Relaxed structures: LaScAl2O6

In LaScAl2O6, every Sc atom was replaced by Ti, Y or Bi. Each began in the structure of LaScAl2O6, and the atoms and the lattice relaxed within its symmetry.

LaYAl2O6 (P-3m1), held on the lattice of LaScAl2O6, relaxed in PBE (VASP):
{"group": "P-3m1", "cell": {"a": 3.481, "c": 11.545}, "sites": [["Al", "2d", "1/3", "2/3", 0.2588], ["La", "1a", 0, 0, 0], ["O", "2c", 0, 0, 0.2591], ["O", "2d", "1/3", "2/3", 0.1031], ["O", "2d", "1/3", "2/3", 0.4135], ["Y", "1b", 0, 0, 0.5]]}
